Relaxed structures: Lu2HfN3

In Lu2HfN3, a fraction x of the Hf atoms was replaced by Zr. Every composition used one cell of 12 atoms with 2 of these sites, and the atoms and the lattice relaxed.

Lu2HfN3 (P-3m1), relaxed in HSE12:
{"group": "P-3m1", "cell": {"a": 3.287, "c": 8.107}, "sites": [["Hf", "1a", 0, 0, 0], ["Lu", "2d", "1/3", "2/3", 0.6681], ["N", "1b", 0, 0, 0.5], ["N", "2d", "1/3", "2/3", 0.1541]]}

Lu4HfZrN6 (C2/m), relaxed in PBEsol:
{"group": "C2/m", "cell": {"a": 17.06, "b": 3.268, "c": 5.663, "beta": 109.38}, "sites": [["Hf", "2d", 0, 0.5, 0.5], ["Lu", "4i", 0.1661, 0, 0.4993], ["Lu", "4i", 0.1662, 0.5, 0.9998], ["N", "4i", 0.0781, 0, 0.7417], ["N", "4i", 0.079, 0.5, 0.2488], ["N", "4i", 0.2497, 0, 0.2487], ["Zr", "2a", 0, 0, 0]]}

Lu4HfZrN6 (C2/m), relaxed in HSE06:
{"group": "C2/m", "cell": {"a": 17.213, "b": 3.294, "c": 5.708, "beta": 109.35}, "sites": [["Hf", "2d", 0, 0.5, 0.5], ["Lu", "4i", 0.1659, 0, 0.4987], ["Lu", "4i", 0.166, 0.5, 0.9999], ["N", "4i", 0.0775, 0, 0.7411], ["N", "4i", 0.0784, 0.5, 0.2481], ["N", "4i", 0.2497, 0, 0.2486], ["Zr", "2a", 0, 0, 0]]}

Lu4HfZrN6 (C2/m), relaxed in HSE12:
{"group": "C2/m", "cell": {"a": 17.208, "b": 3.292, "c": 5.705, "beta": 109.35}, "sites": [["Hf", "2d", 0, 0.5, 0.5], ["Lu", "4i", 0.1658, 0, 0.4986], ["Lu", "4i", 0.166, 0.5, 0.9999], ["N", "4i", 0.0774, 0, 0.7411], ["N", "4i", 0.0784, 0.5, 0.2481], ["N", "4i", 0.2497, 0, 0.2485], ["Zr", "2a", 0, 0, 0]]}

Lu2ZrN3 (started in P-3m1), relaxed in HSE12:
{"group": "C2/m", "cell": {"a": 5.714, "b": 3.298, "c": 8.13, "beta": 90.0}, "sites": [["Lu", "4i", 0.1667, 0.5, 0.6682], ["N", "2c", 0, 0, 0.5], ["N", "4i", 0.1666, 0.5, 0.1573], ["Zr", "2a", 0, 0, 0]]}
